Trigonal PdAu2AgIn from first principles

This crystal was derived from CoAu2AgIn (P3m1; itself made from Au3In2 by substitution) by replacing Co by Pd.

Method
We optimised the atoms and lattice with plane-wave r2SCAN in our DFT code, keeping the symmetry. For comparison we relaxed it with PBEsol (our DFT code) and the machine-learned potential PET-OMat-S.

Computing times, on virtual CPUs of a shared AMD EPYC server
Method | k-points | One run
r2SCAN (our DFT code) | 11×11×7 | 92 s on 1 CPU
PBEsol (our DFT code) | 11×11×7 | 55 s on 1 CPU
TM (VASP) | 11×11×7 | not given
r2SCAN+rVV10 (our DFT code) | 11×11×7 | 50 s on 1 CPU
HSE06 (our DFT code) | 9×9×6 | 2.4 min on 6 CPUs
PET-OMat-S | n/a | under 1 s on 1 CPU
One run is the wall time to compute the 5-atom cell from scratch, at fixed geometry with those k-points, plus any analysis of its bands, orbitals and charges, which differs between methods.

A machine-learned potential finds that this structure, once disturbed, distorts and gains at least 5 meV per atom. The density of states is a broadened average over interpolated bands, and can be 20% or more from the value at the Fermi level itself.

Structure
data_PdAu2AgIn
_symmetry_space_group_name_H-M 'P3m1'
_symmetry_Int_Tables_number 156
_cell_length_a 4.483
_cell_length_b 4.483
_cell_length_c 5.625
_cell_angle_alpha 90
_cell_angle_beta 90
_cell_angle_gamma 120
loop_
_atom_site_label
_atom_site_fract_x
_atom_site_fract_y
_atom_site_fract_z
Pd1 0.3333 0.6667 0.8373
Ag1 0.3333 0.6667 0.3499
In1 0 0 0.6533
Au1 0 0 0.1645
Au2 0.6667 0.3333 0.995

Properties
Property | Method and value
Formation energy (eV/atom) | r2SCAN gives −0.157, PBEsol gives −0.111, PET-OMat-S gives −0.148
Volume per atom (Å³) | r2SCAN gives 19.58, PBEsol gives 19.05, PET-OMat-S gives 20.21
Density of states at E_F (states/eV per atom) | r2SCAN gives 0.33, PBEsol gives 0.34
Highest phonon at Γ (cm⁻¹) | r2SCAN gives 167, PBEsol gives 176, PET-OMat-S gives 154

It has no band gap in r2SCAN. It has none in HSE06 either.

Stability
At 0 K, r2SCAN finds no imaginary vibration at the zone centre, though PET-OMat-S finds almost no stiffness against one strain.